Computed properties of YSc7N8 (P4/mmm)

The starting structure is that of ScN (Fm-3m), with 1/8 of the Sc replaced by Y in one ordered arrangement.

PBEsol: plane-wave DFT (VASP), gave the structure
PET-OMat-S: machine-learned potential, relaxed for itself

Computing times, on virtual CPUs of a shared server
Method | k-points | One run
PBEsol (VASP) | 11×11×2 | 3.4 min on 6 CPUs
PET-OMat-S | n/a | under 1 s on 1 CPU
One run is the wall time to compute the 16-atom cell from scratch, at fixed geometry with those k-points, plus any analysis of its bands, orbitals and charges, which differs between methods.

The crystal is tetragonal (P4/mmm). Its primitive cell in extended XYZ format, in Å:
16
Lattice="3.207 0 0 0 3.207 0 0 0 18.0749" pbc="T T T"
N 0 0 2.22
N 1.604 1.604 4.448
N 0 0 6.645
N 1.604 1.604 9.037
N 0 0 11.43
N 1.604 1.604 13.627
N 0 0 15.854
N 1.604 1.604 0
Sc 0 0 0
Sc 1.604 1.604 2.22
Sc 0 0 4.44
Sc 1.604 1.604 6.651
Sc 1.604 1.604 11.424
Sc 0 0 13.635
Sc 1.604 1.604 15.855
Y 0 0 9.037

Y has 6 N at 2.27 to 2.39 Å; Sc has 6 N at 2.20 to 2.39 Å.

Property | Method and value
Formation energy (eV/atom) | PBEsol gives −2.033, PET-OMat-S gives −1.917
Volume per atom (Å³) | PBEsol gives 11.62, PET-OMat-S gives 11.98
Bulk modulus (GPa) | PET-OMat-S gives 186

It has no band gap in PBEsol.

At 0 K, PET-OMat-S finds it unstable, with imaginary vibration in a supercell of 64 atoms (down to 26i cm⁻¹).